Relaxed structures: SiGe

Films of SiGe with (010) faces were cut to different thicknesses. Hydrogen caps every broken bond. Indices refer to the conventional cell of the ordered crystal (Imm2). On the cubic axes of the simpler crystal in which Si and Ge aren't told apart, (010) is of the type {110}. The in-plane lattice was held at the bulk's, and all atoms relaxed.

The (010) surface of SiGe (Imm2), 3.9 Å film, hydrogen-capped, relaxed in PBEsol (GPAW):
24
Lattice="16.6442 0 0 0 3.9288 0 0 0 17.5188" pbc="T T F"
H 8.814 0 6.516
H 14.349 0 6.527
H 11.997 1.964 6.506
H 3.3 0 6.598
H 0.854 1.964 6.582
H 6.412 1.964 6.586
Si 4.208 0 7.803
Ge 9.704 0 7.8
Ge 15.256 0 7.8
Si 5.513 1.964 7.798
Ge 11.115 1.964 7.795
Si 16.612 1.964 7.802
Ge 2.793 0 9.723
Si 8.29 0 9.717
Si 13.835 0 9.72
Ge 1.382 1.964 9.719
Ge 6.933 1.964 9.719
Si 12.531 1.964 9.715
H 9.176 0 10.937
H 14.734 0 10.933
H 11.622 1.964 10.921
H 3.675 0 11.012
H 0.492 1.964 11.002
H 6.027 1.964 10.992

The (010) surface of SiGe (Imm2), 5.9 Å film, hydrogen-capped, relaxed in PBEsol (GPAW):
30
Lattice="16.6442 0 0 0 3.9288 0 0 0 19.4847" pbc="T T F"
H 8.815 0 6.527
H 14.356 0 6.535
H 11.988 1.964 6.527
H 3.288 0 6.58
H 0.865 1.964 6.574
H 6.419 1.964 6.581
Si 4.2 0 7.784
Ge 9.693 0 7.82
Ge 15.27 0 7.806
Si 5.507 1.964 7.785
Ge 11.11 1.964 7.821
Si 16.631 1.964 7.8
Ge 2.823 0 9.742
Si 8.277 0 9.742
Si 13.858 0 9.742
Ge 1.378 1.964 9.742
Ge 6.892 1.964 9.742
Si 12.534 1.964 9.742
Si 4.2 0 11.7
Ge 9.693 0 11.664
Ge 15.27 0 11.679
Si 5.507 1.964 11.699
Ge 11.11 1.964 11.664
Si 16.631 1.964 11.684
H 3.288 0 12.904
H 14.356 0 12.949
H 0.865 1.964 12.911
H 6.419 1.964 12.904
H 8.815 0 12.958
H 11.988 1.964 12.958

The (010) surface of SiGe (Imm2), 7.9 Å film, hydrogen-capped, relaxed in PBEsol (GPAW):
36
Lattice="16.6442 0 0 0 3.9288 0 0 0 21.4505" pbc="T T F"
H 8.802 0 6.519
H 14.372 0 6.525
H 11.985 1.964 6.506
H 3.286 0 6.601
H 0.88 1.964 6.586
H 6.403 1.964 6.589
Si 4.196 0 7.807
Ge 9.692 0 7.806
Ge 15.277 0 7.802
Si 5.504 1.964 7.802
Ge 11.107 1.964 7.8
Si 16.637 1.964 7.807
Si 8.293 0 9.742
Si 13.851 0 9.73
Si 12.528 1.964 9.725
Ge 2.818 0 9.769
Ge 1.369 1.964 9.764
Ge 6.907 1.964 9.75
Si 4.206 0 11.726
Ge 9.691 0 11.687
Ge 15.229 0 11.7
Si 5.529 1.964 11.72
Ge 11.14 1.964 11.682
Si 16.615 1.964 11.709
Si 8.315 0 13.643
Si 13.826 0 13.648
Ge 1.369 1.964 13.645
Ge 6.955 1.964 13.648
Si 12.518 1.964 13.643
Ge 2.784 0 13.65
H 11.608 1.964 14.85
H 3.663 0 14.944
H 9.202 0 14.865
H 14.726 0 14.862
H 0.48 1.964 14.932
H 6.05 1.964 14.926
